Relaxed structures: Pd2Ni

One point defect at a time was put into Pd2Ni: Ni vacancy; Pd vacancy; H interstitial. The perfect cell has 27 atoms. Its lattice was held, and the atoms relaxed.

Pd2Ni (I4/mmm), spin-polarized, relaxed in r2SCAN:
{"group": "I4/mmm", "cell": {"a": 2.745, "c": 10.851}, "sites": [["Ni", "2a", 0, 0, 0], ["Pd", "4e", 0, 0, 0.3439]]}

Pd2Ni (I4/mmm), spin-polarized, relaxed in r2SCAN+rVV10:
{"group": "I4/mmm", "cell": {"a": 2.732, "c": 10.806}, "sites": [["Ni", "2a", 0, 0, 0], ["Pd", "4e", 0, 0, 0.3437]]}

A neutral Ni vacancy in Pd2Ni (I4/mmm), 27-atom cell, spin-polarized, relaxed in r2SCAN:
{"group": "I4/mmm", "cell": {"a": 8.234, "c": 10.851}, "sites": [["Ni", "8h", 0.1639, 0.1639, 0.5], ["Ni", "8i", 0, 0.3378, 0], ["Pd", "4e", 0, 0, 0.3391], ["Pd", "16m", 0.1652, 0.1652, 0.1501], ["Pd", "16n", 0, 0.3316, 0.3418]]}

A neutral Ni vacancy in Pd2Ni (I4/mmm), 27-atom cell, spin-polarized, relaxed in PBEsol:
{"group": "I4/mmm", "cell": {"a": 8.121, "c": 10.882}, "sites": [["Ni", "8h", 0.1633, 0.1633, 0.5], ["Ni", "8i", 0, 0.341, 0], ["Pd", "4e", 0, 0, 0.3361], ["Pd", "16m", 0.1651, 0.1651, 0.1504], ["Pd", "16n", 0, 0.3309, 0.3393]]}

A neutral Ni vacancy in Pd2Ni (I4/mmm), 27-atom cell, spin-polarized, relaxed in r2SCAN+rVV10:
{"group": "I4/mmm", "cell": {"a": 8.196, "c": 10.806}, "sites": [["Ni", "8h", 0.1639, 0.1639, 0.5], ["Ni", "8i", 0, 0.338, 0], ["Pd", "4e", 0, 0, 0.3388], ["Pd", "16m", 0.1651, 0.1651, 0.1502], ["Pd", "16n", 0, 0.3315, 0.3415]]}

A neutral Pd vacancy in Pd2Ni (I4/mmm), 27-atom cell, spin-polarized, relaxed in r2SCAN:
{"group": "I4mm", "cell": {"a": 8.234, "c": 10.851}, "sites": [["Ni", "2a", 0, 0, 0.3329], ["Ni", "8c", 0.1637, 0.1637, 0.8363], ["Ni", "8d", 0, 0.3338, 0.3332], ["Pd", "2a", 0, 0, 0.6784], ["Pd", "8c", 0.1653, 0.1653, 0.173], ["Pd", "8c", 0.1677, 0.1677, 0.4885], ["Pd", "8d", 0, 0.3285, 0.991], ["Pd", "8d", 0, 0.3329, 0.6775]]}

A neutral Pd vacancy in Pd2Ni (I4/mmm), 27-atom cell, spin-polarized, relaxed in PBEsol:
{"group": "I4mm", "cell": {"a": 8.121, "c": 10.882}, "sites": [["Ni", "2a", 0, 0, 0.3336], ["Ni", "8c", 0.1591, 0.1591, 0.8351], ["Ni", "8d", 0, 0.3379, 0.3345], ["Pd", "2a", 0, 0, 0.6706], ["Pd", "8c", 0.1658, 0.1658, 0.1764], ["Pd", "8c", 0.1687, 0.1687, 0.489], ["Pd", "8d", 0, 0.3253, 0.9919], ["Pd", "8d", 0, 0.3331, 0.6743]]}

A neutral Pd vacancy in Pd2Ni (I4/mmm), 27-atom cell, spin-polarized, relaxed in r2SCAN+rVV10:
{"group": "I4mm", "cell": {"a": 8.196, "c": 10.806}, "sites": [["Ni", "2a", 0, 0, 0.3329], ["Ni", "8c", 0.1632, 0.1632, 0.8363], ["Ni", "8d", 0, 0.3343, 0.3332], ["Pd", "2a", 0, 0, 0.6776], ["Pd", "8c", 0.1653, 0.1653, 0.1732], ["Pd", "8c", 0.1677, 0.1677, 0.4886], ["Pd", "8d", 0, 0.3283, 0.9913], ["Pd", "8d", 0, 0.3328, 0.6771]]}

A neutral H interstitial in Pd2Ni (I4/mmm), 27-atom cell, spin-polarized, relaxed in r2SCAN:
{"group": "I4mm", "cell": {"a": 8.234, "c": 10.851}, "sites": [["H", "2a", 0, 0, 0.1661], ["Ni", "2a", 0, 0, 0.3362], ["Ni", "8c", 0.1664, 0.1664, 0.8334], ["Ni", "8d", 0, 0.3334, 0.3334], ["Pd", "2a", 0, 0, 0.6784], ["Pd", "2a", 0, 0, 0.9902], ["Pd", "8c", 0.1668, 0.1668, 0.4887], ["Pd", "8c", 0.1685, 0.1685, 0.1748], ["Pd", "8d", 0, 0.3336, 0.6775], ["Pd", "8d", 0, 0.3343, 0.99]]}

A neutral H interstitial in Pd2Ni (I4/mmm), 27-atom cell, spin-polarized, relaxed in PBEsol:
{"group": "I4mm", "cell": {"a": 8.121, "c": 10.882}, "sites": [["H", "2a", 0, 0, 0.1718], ["Ni", "2a", 0, 0, 0.3357], ["Ni", "8c", 0.1662, 0.1662, 0.8331], ["Ni", "8d", 0, 0.3346, 0.3334], ["Pd", "2a", 0, 0, 0.675], ["Pd", "2a", 0, 0, 0.9889], ["Pd", "8c", 0.1668, 0.1668, 0.4904], ["Pd", "8c", 0.169, 0.169, 0.1753], ["Pd", "8d", 0, 0.3333, 0.6752], ["Pd", "8d", 0, 0.334, 0.9902]]}

A neutral H interstitial in Pd2Ni (I4/mmm), 27-atom cell, spin-polarized, relaxed in r2SCAN+rVV10:
{"group": "I4mm", "cell": {"a": 8.196, "c": 10.806}, "sites": [["H", "2a", 0, 0, 0.1666], ["Ni", "2a", 0, 0, 0.3363], ["Ni", "8c", 0.1663, 0.1663, 0.8334], ["Ni", "8d", 0, 0.3335, 0.3334], ["Pd", "2a", 0, 0, 0.6781], ["Pd", "2a", 0, 0, 0.99], ["Pd", "8c", 0.1668, 0.1668, 0.4889], ["Pd", "8c", 0.1687, 0.1687, 0.1748], ["Pd", "8d", 0, 0.3336, 0.6772], ["Pd", "8d", 0, 0.3343, 0.9902]]}
